Relaxed structures: Pb2FeNbO6

The amount of N in Pb2FeNbO6 was varied, by putting it in place of one O atom (next to 2 Nb) in cells of 40, 20 and 10 atoms. In each cell the atoms and the lattice relaxed.

Pb2FeNbO6 (Pmm2), spin-polarized, not the ground state, relaxed in PBEsol (Quantum ESPRESSO):
{"group": "Pmm2", "cell": {"a": 3.929, "b": 8.068, "c": 4.052}, "sites": [["Fe", "1d", 0.5, 0.5, 0.4404], ["Nb", "1c", 0.5, 0, 0.4385], ["O", "1a", 0, 0, 0.504], ["O", "1b", 0, 0.5, 0.4798], ["O", "1c", 0.5, 0, 0.9832], ["O", "1d", 0.5, 0.5, 0.9709], ["O", "2h", 0.5, 0.2429, 0.5044], ["Pb", "2g", 0, 0.28, 0.897]]}

Pb2FeNbO6 (Pmm2), spin-polarized, not the ground state, relaxed in PBEsol+U (VASP):
{"group": "Pmm2", "cell": {"a": 3.947, "b": 7.968, "c": 4.138}, "sites": [["Fe", "1d", 0.5, 0.5, 0.434], ["Nb", "1c", 0.5, 0, 0.4326], ["O", "1a", 0, 0, 0.5095], ["O", "1b", 0, 0.5, 0.4954], ["O", "1c", 0.5, 0, 0.9845], ["O", "1d", 0.5, 0.5, 0.9739], ["O", "2h", 0.5, 0.247, 0.5042], ["Pb", "2g", 0, 0.2816, 0.8906]]}

Pb2FeNbO6 (Pmm2), spin-polarized, not the ground state, relaxed in r2SCAN (VASP) (doubtful: it relaxed to a cell whose proportions differ from the given one's by over 8%):
{"group": "Pmm2", "cell": {"a": 3.906, "b": 7.902, "c": 4.414}, "sites": [["Fe", "1d", 0.5, 0.5, 0.4096], ["Nb", "1c", 0.5, 0, 0.4179], ["O", "1a", 0, 0, 0.5178], ["O", "1b", 0, 0.5, 0.5129], ["O", "1c", 0.5, 0, 0.0042], ["O", "1d", 0.5, 0.5, 0.9924], ["O", "2h", 0.5, 0.2466, 0.515], ["Pb", "2g", 0, 0.2801, 0.8675]]}

N substituting for O (next to 2 Nb) in Pb2FeNbO6 (Pmm2), 8.33% N, spin-polarized, not the ground state, relaxed in PBEsol (Quantum ESPRESSO) (doubtful):
{"group": "Amm2", "cell": {"a": 7.835, "b": 7.95, "c": 8.036}, "sites": [["Fe", "4e", 0.5, 0.2473, 0.2769], ["N", "2a", 0, 0, 0.7726], ["Nb", "4d", 0, 0.2452, 0.7789], ["O", "2a", 0, 0, 0.2208], ["O", "2b", 0.5, 0, 0.2647], ["O", "2b", 0.5, 0, 0.7623], ["O", "4d", 0, 0.2276, 0.5112], ["O", "4e", 0.5, 0.2487, 0.5128], ["O", "8f", 0.2536, 0.2445, 0.2545], ["Pb", "4c", 0.27, 0, 0.0438], ["Pb", "4c", 0.2741, 0, 0.5473]]}

N substituting for O (next to 2 Nb) in Pb2FeNbO6 (Pmm2), 8.33% N, spin-polarized, not the ground state, relaxed in PBEsol+U (VASP) (doubtful: the cells may differ in a second way, such as a distortion that only some of them made, so their differences needn't come from the stated change):
{"group": "Amm2", "cell": {"a": 7.975, "b": 7.931, "c": 8.012}, "sites": [["Fe", "4e", 0.5, 0.2487, 0.2765], ["N", "2a", 0, 0, 0.7978], ["Nb", "4d", 0, 0.2464, 0.7805], ["O", "2a", 0, 0, 0.2027], ["O", "2b", 0.5, 0, 0.2574], ["O", "2b", 0.5, 0, 0.7629], ["O", "4d", 0, 0.2056, 0.5127], ["O", "4e", 0.5, 0.241, 0.5145], ["O", "8f", 0.25, 0.2394, 0.2514], ["Pb", "4c", 0.2684, 0, 0.0484], ["Pb", "4c", 0.2769, 0, 0.5444]]}

N substituting for O (next to 2 Nb) in Pb2FeNbO6 (Pmm2), 16.7% N, spin-polarized, not the ground state, relaxed in PBEsol (Quantum ESPRESSO) (doubtful):
10
Lattice="-3.9919 0 0 0 0 -4.1085 0 -7.6762 0" pbc="T T T"
Fe -1.996 -3.838 -2.329
Nb -1.996 0 -2.323
O -1.996 -5.678 -2.078
O 0 -3.838 -2.106
O -1.996 -1.998 -2.078
N 0 0 -1.978
Pb 0 -5.664 -0.446
Pb 0 -2.012 -0.446
O -1.996 0 -0.08
O -1.996 -3.838 -0.023

N substituting for O (next to 2 Nb) in Pb2FeNbO6 (Pmm2), 16.7% N, spin-polarized, not the ground state, relaxed in PBEsol+U (VASP):
10
Lattice="-3.9923 0 0 0 0 -4.0986 0 -7.9175 0" pbc="T T T"
Fe -1.996 -3.959 -2.33
Nb -1.996 0 -2.297
O 0 -3.959 -2.099
O -1.996 -5.914 -2.029
O -1.996 -2.003 -2.029
N 0 0 -1.892
Pb 0 -5.762 -0.503
Pb 0 -2.156 -0.503
O -1.996 -3.959 -0.106
O -1.996 0 -0.067

N substituting for O (next to 2 Nb) in Pb2FeNbO6 (Pmm2), 16.7% N, spin-polarized, not the ground state, relaxed in r2SCAN (VASP):
10
Lattice="-3.9738 0 0 0 0 -4.2267 0 -7.7805 0" pbc="T T T"
O -1.987 -3.89 -4.224
Fe -1.987 -3.89 -2.431
Nb -1.987 0 -2.416
O 0 -3.89 -2.154
O -1.987 -5.755 -2.086
O -1.987 -2.025 -2.086
N 0 0 -2
Pb 0 -5.726 -0.53
Pb 0 -2.055 -0.53
O -1.987 0 -0.056
